Orthorhombic Ag7AuSn from first principles

Ag7AuSn was built from Au8Sn (Immm) by replacing 87.5% of the Au by Ag in an ordered pattern.

Method
Our DFT code relaxed the cell in r2SCAN, with our DFT code's soft PAW datasets, plane waves to 500 eV, Gaussian smearing of 0.1 eV. A copy was also relaxed with PBEsol (our DFT code) and the machine-learned potential SevenNet-l3i5.

Computing times, on virtual CPUs of a shared AMD EPYC server
Method | k-points | One run
r2SCAN (our DFT code) | 8×8×8 | 3.4 min on 1 CPU
PBEsol (our DFT code) | 8×8×8 | 2.2 min on 1 CPU
SCAN (VASP) | 8×8×8 | not given
HSE06 (our DFT code) | 8×8×8 | 2.1 min on 16 CPUs
HSE12s (our DFT code) | 8×8×8 | 1.9 min on 16 CPUs
SevenNet-l3i5 | n/a | under 1 s on 1 CPU
One run is the wall time to compute the 9-atom cell from scratch, at fixed geometry with those k-points, plus any analysis of its bands, orbitals and charges, which differs between methods.

r2SCAN: This metal's shear constants change too much with the k-mesh or smearing to give. The density of states is a broadened average over interpolated bands, and can be 20% or more from the value at the Fermi level itself.

Properties
Method | Formation energy (eV/atom) | Volume per atom (Å³) | Bulk modulus (GPa) | Density of states within 0.4 eV of E_F (states/eV per atom)
r2SCAN | −0.009 | 17.95 | 101 | 0.26
PBEsol | −0.038 | 17.32 | 116 | 0.27
SevenNet-l3i5 | −0.021 | 18.71 | 86 | n/a

It has no band gap in r2SCAN. It has none in HSE06 or HSE12s either. Local-orbital vdW-DF2 in the program SIESTA disagrees on the volume per atom, giving 21.18 Å³.

Stability
At 0 K, PBEsol finds no imaginary vibration at the zone centre. Its r2SCAN energy of mixing from Au8Sn and Ag8Sn in the I4/mmm structure is −23 meV/atom.

Structure
The crystal is orthorhombic (Imm2). Its primitive cell in POSCAR format:
Ag7AuSn
1.0
-2.066 4.437 4.4071
2.066 -4.437 4.4071
2.066 4.437 -4.4071
Sn Ag Au
1 7 1
Direct
0.001 0.001 0
0.3366 0.0002 0.3364
0.6638 0.0002 0.6636
0.6625 0.6625 0
0.6622 0.331 0.3312
0.3402 0.6695 0.6707
0.9998 0.331 0.6688
0.9989 0.6695 0.3293
0.335 0.335 0